Relaxed structures: CsNaMg2Sb2

One point defect at a time was put into CsNaMg2Sb2: Na vacancy; Sb vacancy (site 2 of 2). The perfect cell has 24 atoms. Its lattice was held, and the atoms relaxed.

CsNaMg2Sb2 (P4mm), relaxed in r2SCAN+D3(BJ)-ATM:
{"group": "P4mm", "cell": {"a": 4.715, "c": 9.139}, "sites": [["Cs", "1a", 0, 0, 0.0021], ["Mg", "2c", 0, 0.5, 0.6225], ["Na", "1b", 0.5, 0.5, 0.3578], ["Sb", "1a", 0, 0, 0.4286], ["Sb", "1b", 0.5, 0.5, 0.7982]]}

A neutral Na vacancy in CsNaMg2Sb2 (P4mm), 24-atom cell, relaxed in r2SCAN:
{"group": "I4mm", "cell": {"a": 9.49, "c": 18.494}, "sites": [["Cs", "8c", 0.2481, 0.2481, 0.7473], ["Mg", "8d", 0, 0.2458, 0.4438], ["Mg", "8d", 0, 0.2463, 0.9371], ["Na", "2a", 0, 0, 0.0699], ["Na", "4b", 0, 0.5, 0.0683], ["Sb", "2a", 0, 0, 0.3525], ["Sb", "2a", 0, 0, 0.8474], ["Sb", "4b", 0, 0.5, 0.3541], ["Sb", "8c", 0.2448, 0.2448, 0.034]]}

A neutral Na vacancy in CsNaMg2Sb2 (P4mm), 24-atom cell, relaxed in PBEsol:
{"group": "I4mm", "cell": {"a": 9.423, "c": 18.073}, "sites": [["Cs", "8c", 0.2483, 0.2483, 0.7484], ["Mg", "8d", 0, 0.2459, 0.9364], ["Mg", "8d", 0, 0.2463, 0.443], ["Na", "2a", 0, 0, 0.0736], ["Na", "4b", 0, 0.5, 0.0721], ["Sb", "2a", 0, 0, 0.3486], ["Sb", "2a", 0, 0, 0.8432], ["Sb", "4b", 0, 0.5, 0.35], ["Sb", "8c", 0.2449, 0.2449, 0.0357]]}

A neutral Na vacancy in CsNaMg2Sb2 (P4mm), 24-atom cell, relaxed in r2SCAN+D3(BJ)-ATM:
{"group": "I4mm", "cell": {"a": 9.429, "c": 18.278}, "sites": [["Cs", "8c", 0.2478, 0.2478, 0.7465], ["Mg", "8d", 0, 0.2459, 0.4436], ["Mg", "8d", 0, 0.2464, 0.9372], ["Na", "2a", 0, 0, 0.0718], ["Na", "4b", 0, 0.5, 0.0703], ["Sb", "2a", 0, 0, 0.3509], ["Sb", "2a", 0, 0, 0.8465], ["Sb", "4b", 0, 0.5, 0.3527], ["Sb", "8c", 0.2451, 0.2451, 0.0349]]}

A neutral Sb vacancy (site 2 of 2) in CsNaMg2Sb2 (P4mm), 24-atom cell, relaxed in r2SCAN:
{"group": "I4mm", "cell": {"a": 9.49, "c": 18.494}, "sites": [["Cs", "8c", 0.2499, 0.2499, 0.25], ["Mg", "8d", 0, 0.2418, 0.4391], ["Mg", "8d", 0, 0.25, 0.9392], ["Na", "2a", 0, 0, 0.0727], ["Na", "2a", 0, 0, 0.5714], ["Na", "4b", 0, 0.5, 0.0685], ["Sb", "2a", 0, 0, 0.8519], ["Sb", "4b", 0, 0.5, 0.3524], ["Sb", "8c", 0.25, 0.25, 0.5344]]}

A neutral Sb vacancy (site 2 of 2) in CsNaMg2Sb2 (P4mm), 24-atom cell, relaxed in PBEsol:
{"group": "I4mm", "cell": {"a": 9.423, "c": 18.073}, "sites": [["Cs", "8c", 0.2497, 0.2497, 0.2508], ["Mg", "8d", 0, 0.2416, 0.4379], ["Mg", "8d", 0, 0.2499, 0.9383], ["Na", "2a", 0, 0, 0.0746], ["Na", "2a", 0, 0, 0.5757], ["Na", "4b", 0, 0.5, 0.0718], ["Sb", "2a", 0, 0, 0.847], ["Sb", "4b", 0, 0.5, 0.3481], ["Sb", "8c", 0.2498, 0.2498, 0.0359]]}

A neutral Sb vacancy (site 2 of 2) in CsNaMg2Sb2 (P4mm), 24-atom cell, relaxed in r2SCAN+D3(BJ)-ATM:
{"group": "I4mm", "cell": {"a": 9.429, "c": 18.278}, "sites": [["Cs", "8c", 0.2485, 0.2485, 0.2493], ["Mg", "8d", 0, 0.2413, 0.4388], ["Mg", "8d", 0, 0.25, 0.939], ["Na", "2a", 0, 0, 0.0733], ["Na", "2a", 0, 0, 0.5736], ["Na", "4b", 0, 0.5, 0.0701], ["Sb", "2a", 0, 0, 0.8501], ["Sb", "4b", 0, 0.5, 0.351], ["Sb", "8c", 0.2499, 0.2499, 0.0352]]}
